Relaxed structures: SnBiSbTe4

Sheets with different numbers of (001) layers were taken from layered SnBiSbTe4, stacked as in the bulk. Indices refer to the conventional cell of the ordered crystal (C2/m). On the hexagonal axes of the simpler crystal in which Sb and Bi aren't told apart, (001) is of the type {0001}. Each sheet stands free in vacuum, and its atoms and in-plane lattice relaxed.

SnBiSbTe4 (R-3m), relaxed in rVV10:
{"group": "R-3m", "cell": {"a": 4.472, "c": 84.357}, "sites": [["Bi", "6c", 0, 0, 0.0371], ["Sb", "6c", 0, 0, 0.4641], ["Sn", "6c", 0, 0, 0.2488], ["Te", "6c", 0, 0, 0.1071], ["Te", "6c", 0, 0, 0.1829], ["Te", "6c", 0, 0, 0.3169], ["Te", "6c", 0, 0, 0.3952]]}

A sheet of SnBiSbTe4 (R-3m), 1 layer, relaxed in r2SCAN+rVV10:
7
Lattice="4.3537 0 0 -2.1769 3.7704 0 0 0 24.3196" pbc="T T F"
Te 0 2.509 6.577
Bi 2.177 3.766 8.293
Te 2.177 1.253 10.377
Sn 0 2.509 12.256
Te 2.177 3.766 14.119
Sb 2.177 1.253 16.096
Te 0 2.509 17.73

A sheet of SnBiSbTe4 (R-3m), 1 layer, relaxed in rVV10:
7
Lattice="4.4361 0 0 -2.218 3.8417 0 0 0 24.3196" pbc="T T F"
Te 0 2.557 6.469
Bi 2.218 3.837 8.211
Te 2.218 1.276 10.326
Sn 0 2.557 12.25
Te 2.218 3.837 14.161
Sb 2.218 1.276 16.184
Te 0 2.557 17.846

A sheet of SnBiSbTe4 (R-3m), 2 layers, relaxed in r2SCAN+rVV10:
14
Lattice="4.3642 0 0 -2.1821 3.7793 0 0 0 38.3382" pbc="T T F"
Te 0 2.514 6.552
Bi 2.182 3.774 8.262
Te 2.182 1.255 10.343
Sn 0 2.514 12.211
Te 2.182 3.774 14.077
Sb 2.182 1.254 16.039
Te 0 2.514 17.681
Te 2.182 3.772 20.657
Sb 2.182 1.253 22.299
Te 0 2.513 24.262
Sn 2.182 3.772 26.128
Te 2.182 1.253 27.995
Bi 0 2.512 30.077
Te 2.182 3.772 31.786

A sheet of SnBiSbTe4 (R-3m), 2 layers, relaxed in rVV10:
14
Lattice="4.4561 0 0 -2.2281 3.859 0 0 0 38.3382" pbc="T T F"
Te 0 2.567 6.459
Bi 2.228 3.853 8.187
Te 2.228 1.281 10.299
Sn 0 2.567 12.203
Te 2.228 3.853 14.122
Sb 2.228 1.28 16.121
Te 0 2.567 17.797
Te 2.228 3.852 20.542
Sb 2.228 1.28 22.217
Te 0 2.566 24.216
Sn 2.228 3.852 26.135
Te 2.228 1.28 28.039
Bi 0 2.566 30.151
Te 2.228 3.852 31.879
